Relaxed structures: BaRh3Ni2

In BaRh3Ni2, every Rh atom was replaced by Co, Ru, Pd or Au. Each began in the structure of BaRh3Ni2, and the atoms and the lattice relaxed within its symmetry.

BaRh3Ni2 (P6/mmm), relaxed in SG4 (VASP):
{"group": "P6/mmm", "cell": {"a": 5.337, "c": 3.97}, "sites": [["Ba", "1a", 0, 0, 0], ["Ni", "2c", "1/3", "2/3", 0], ["Rh", "3g", 0, 0.5, 0.5]]}

BaRh3Ni2 (P6/mmm), relaxed in r2SCAN (our DFT code):
{"group": "P6/mmm", "cell": {"a": 5.408, "c": 3.965}, "sites": [["Ba", "1a", 0, 0, 0], ["Ni", "2c", "1/3", "2/3", 0], ["Rh", "3g", 0, 0.5, 0.5]]}

BaRh3Ni2 (P6/mmm), relaxed in HSE06 (our DFT code):
{"group": "P6/mmm", "cell": {"a": 5.359, "c": 4.002}, "sites": [["Ba", "1a", 0, 0, 0], ["Ni", "2c", "1/3", "2/3", 0], ["Rh", "3g", 0, 0.5, 0.5]]}

BaCo3Ni2 (P6/mmm), spin-polarized, unstable to distortion according to a learned potential, relaxed in r2SCAN (our DFT code):
{"group": "P6/mmm", "cell": {"a": 5.247, "c": 3.917}, "sites": [["Ba", "1a", 0, 0, 0], ["Co", "3g", 0, 0.5, 0.5], ["Ni", "2c", "1/3", "2/3", 0]]}

BaRu3Ni2 (P6/mmm), unstable to distortion according to a learned potential, relaxed in r2SCAN (our DFT code):
{"group": "P6/mmm", "cell": {"a": 5.245, "c": 4.186}, "sites": [["Ba", "1a", 0, 0, 0], ["Ni", "2c", "1/3", "2/3", 0], ["Ru", "3g", 0, 0.5, 0.5]]}

BaRu3Ni2 (P6/mmm), unstable to distortion according to a learned potential, relaxed in HSE06 (our DFT code):
{"group": "P6/mmm", "cell": {"a": 5.138, "c": 4.298}, "sites": [["Ba", "1a", 0, 0, 0], ["Ni", "2c", "1/3", "2/3", 0], ["Ru", "3g", 0, 0.5, 0.5]]}

BaPd3Ni2 (P6/mmm), unstable to distortion according to a learned potential, relaxed in r2SCAN (our DFT code):
{"group": "P6/mmm", "cell": {"a": 5.544, "c": 3.961}, "sites": [["Ba", "1a", 0, 0, 0], ["Ni", "2c", "1/3", "2/3", 0], ["Pd", "3g", 0, 0.5, 0.5]]}

BaPd3Ni2 (P6/mmm), unstable to distortion according to a learned potential, relaxed in HSE06 (our DFT code):
{"group": "P6/mmm", "cell": {"a": 5.56, "c": 3.962}, "sites": [["Ba", "1a", 0, 0, 0], ["Ni", "2c", "1/3", "2/3", 0], ["Pd", "3g", 0, 0.5, 0.5]]}

BaAu3Ni2 (P6/mmm), relaxed in SG4 (VASP):
{"group": "P6/mmm", "cell": {"a": 5.573, "c": 4.116}, "sites": [["Au", "3g", 0, 0.5, 0.5], ["Ba", "1a", 0, 0, 0], ["Ni", "2c", "1/3", "2/3", 0]]}

BaAu3Ni2 (P6/mmm), relaxed in HSE06 (our DFT code):
{"group": "P6/mmm", "cell": {"a": 5.615, "c": 4.203}, "sites": [["Au", "3g", 0, 0.5, 0.5], ["Ba", "1a", 0, 0, 0], ["Ni", "2c", "1/3", "2/3", 0]]}

BaCo3Ni2 (P6/mmm), held on the lattice of BaRh3Ni2, spin-polarized, relaxed in PBEsol (our DFT code):
{"group": "P6/mmm", "cell": {"a": 5.345, "c": 3.959}, "sites": [["Ba", "1a", 0, 0, 0], ["Co", "3g", 0, 0.5, 0.5], ["Ni", "2c", "1/3", "2/3", 0]]}

BaCo3Ni2 (P6/mmm), held on the lattice of BaRh3Ni2, spin-polarized, relaxed in r2SCAN (our DFT code):
{"group": "P6/mmm", "cell": {"a": 5.408, "c": 3.965}, "sites": [["Ba", "1a", 0, 0, 0], ["Co", "3g", 0, 0.5, 0.5], ["Ni", "2c", "1/3", "2/3", 0]]}

BaCo3Ni2 (P6/mmm), held on the lattice of BaRh3Ni2, spin-polarized, relaxed in HSE06 (our DFT code):
{"group": "P6/mmm", "cell": {"a": 5.36, "c": 4.002}, "sites": [["Ba", "1a", 0, 0, 0], ["Co", "3g", 0, 0.5, 0.5], ["Ni", "2c", "1/3", "2/3", 0]]}
